Relaxed structures: Al2GaB3N6

Films of Al2GaB3N6 with (10-10) faces were cut to different thicknesses. Each has the bulk's composition, and bare surfaces. Indices refer to the conventional cell of the ordered crystal (P31m). On the hexagonal axes of the simpler crystal in which Ga and Al aren't told apart, (10-10) is of the type {11-20}. The in-plane lattice was held at the bulk's, and all atoms relaxed.

Al2GaB3N6 (P31m), relaxed in r2SCAN (VASP):
{"group": "P31m", "cell": {"a": 4.961, "c": 4.701}, "sites": [["Al", "2b", "1/3", "2/3", 0.5028], ["B", "3c", 0, 0.6657, 0.9825], ["Ga", "1a", 0, 0, 0.495], ["N", "1a", 0, 0, 0.0872], ["N", "2b", "1/3", "2/3", 0.1013], ["N", "3c", 0, 0.6591, 0.6607]]}

The (10-10) surface of Al2GaB3N6 (P31m), 4.3 Å film, relaxed in r2SCAN (VASP):
12
Lattice="4.9611 0 0 0 4.7007 0 0 0 15.9088" pbc="T T F"
N 4.135 3.204 6.385
Al 2.594 2.297 6.526
N 2.562 0.497 6.686
B 3.896 4.537 6.822
N 4.936 0.418 7.954
Ga 4.956 2.369 7.954
N 1.719 3.088 7.954
B 1.704 4.646 7.954
B 3.896 4.537 9.087
N 2.562 0.497 9.223
Al 2.594 2.297 9.383
N 4.135 3.204 9.524

The (10-10) surface of Al2GaB3N6 (P31m), 4.3 Å film, relaxed in PBEsol (VASP):
12
Lattice="4.9446 0 0 0 4.713 0 0 0 15.9088" pbc="T T F"
N 4.129 3.215 6.387
Al 2.581 2.302 6.526
N 2.551 0.493 6.689
B 3.887 4.549 6.832
N 4.933 0.417 7.954
Ga 4.934 2.367 7.954
N 1.705 3.105 7.954
B 1.687 4.664 7.954
B 3.887 4.549 9.077
N 2.551 0.493 9.22
Al 2.581 2.302 9.383
N 4.129 3.215 9.522

The (10-10) surface of Al2GaB3N6 (P31m), 8.6 Å film, relaxed in r2SCAN (VASP):
24
Lattice="4.9611 0 0 0 4.7007 0 0 0 20.1911" pbc="T T F"
N 4.117 3.274 6.336
Al 2.604 2.338 6.514
N 2.627 0.586 6.909
B 3.932 4.558 6.95
Ga 4.947 2.338 7.802
N 1.687 3.105 7.867
N 0.008 0.404 8
B 1.67 4.637 8.01
Al 2.458 2.312 9.353
N 4.12 3.048 9.382
N 2.412 0.414 9.452
B 4.145 4.574 9.451
N 4.893 0.414 10.739
B 1.664 4.574 10.74
Al 4.939 2.312 10.838
N 1.639 3.048 10.809
N 2.489 0.404 12.192
B 4.15 4.637 12.181
N 4.168 3.105 12.324
Ga 2.467 2.338 12.389
B 1.452 4.558 13.241
N 0.147 0.586 13.283
Al 0.123 2.338 13.677
N 1.637 3.274 13.855

The (10-10) surface of Al2GaB3N6 (P31m), 8.6 Å film, relaxed in PBEsol (VASP):
24
Lattice="4.9446 0 0 0 4.713 0 0 0 20.1911" pbc="T T F"
N 4.112 3.288 6.34
Al 2.591 2.347 6.514
N 2.619 0.589 6.925
B 3.925 4.571 6.962
Ga 4.926 2.338 7.808
N 1.674 3.122 7.869
N 0.015 0.404 8.011
B 1.659 4.652 8.022
Al 2.449 2.309 9.349
N 4.109 3.06 9.38
B 4.121 4.589 9.447
N 2.414 0.402 9.454
N 4.886 0.402 10.737
B 1.649 4.589 10.744
Al 4.921 2.309 10.842
N 1.637 3.06 10.811
N 2.487 0.404 12.18
B 4.131 4.652 12.169
N 4.146 3.122 12.322
Ga 2.453 2.338 12.383
B 1.452 4.571 13.229
N 0.147 0.589 13.266
Al 0.119 2.347 13.677
N 1.639 3.288 13.851

The (10-10) surface of Al2GaB3N6 (P31m), 12.8 Å film, relaxed in r2SCAN (VASP):
36
Lattice="4.9611 0 0 0 4.7007 0 0 0 24.4733" pbc="T T F"
N 4.134 3.351 6.335
Al 2.628 2.401 6.509
N 2.67 0.665 6.976
B 3.97 4.623 6.988
Ga 0 2.388 7.783
N 1.696 3.159 7.849
N 0.053 0.46 8.025
B 1.679 4.678 8.042
Al 2.463 2.309 9.304
N 4.111 3.068 9.36
N 2.437 0.417 9.518
B 4.095 4.577 9.538
N 1.621 3.016 10.748
Al 4.932 2.291 10.779
B 1.671 4.536 10.838
N 4.884 0.397 10.85
N 2.422 0.309 12.237
Ga 2.448 2.231 12.237
N 4.148 3.014 12.237
B 4.116 4.538 12.237
N 4.884 0.397 13.623
B 1.671 4.536 13.635
Al 4.932 2.291 13.694
N 1.621 3.016 13.725
B 4.095 4.577 14.935
N 2.437 0.417 14.956
N 4.111 3.068 15.113
Al 2.463 2.309 15.169
N 0.053 0.46 16.449
B 1.679 4.678 16.432
N 1.696 3.159 16.624
Ga 0 2.388 16.69
N 2.67 0.665 17.498
B 3.97 4.623 17.485
Al 2.628 2.401 17.964
N 4.134 3.351 18.138

The (10-10) surface of Al2GaB3N6 (P31m), 12.8 Å film, relaxed in PBEsol (VASP):
36
Lattice="4.9446 0 0 0 4.713 0 0 0 24.4733" pbc="T T F"
N 4.126 3.37 6.345
Al 2.614 2.414 6.515
N 2.657 0.673 7.003
B 3.955 4.637 7.012
Ga 4.942 2.39 7.795
N 1.683 3.179 7.857
N 0.049 0.459 8.058
B 1.67 4.696 8.072
Al 2.456 2.306 9.303
N 4.101 3.082 9.359
N 2.43 0.408 9.527
B 4.09 4.595 9.532
Al 4.917 2.287 10.781
N 1.621 3.026 10.754
B 1.655 4.549 10.846
N 4.881 0.384 10.856
N 2.421 0.305 12.237
Ga 2.438 2.227 12.237
N 4.129 3.023 12.237
B 4.099 4.549 12.237
N 4.881 0.384 13.617
B 1.655 4.549 13.627
Al 4.917 2.287 13.692
N 1.621 3.026 13.719
N 2.43 0.408 14.947
B 4.09 4.595 14.942
N 4.101 3.082 15.115
Al 2.456 2.306 15.17
N 0.049 0.459 16.415
B 1.67 4.696 16.402
N 1.683 3.179 16.617
Ga 4.942 2.39 16.678
N 2.657 0.673 17.47
B 3.955 4.637 17.461
Al 2.614 2.414 17.958
N 4.126 3.37 18.128
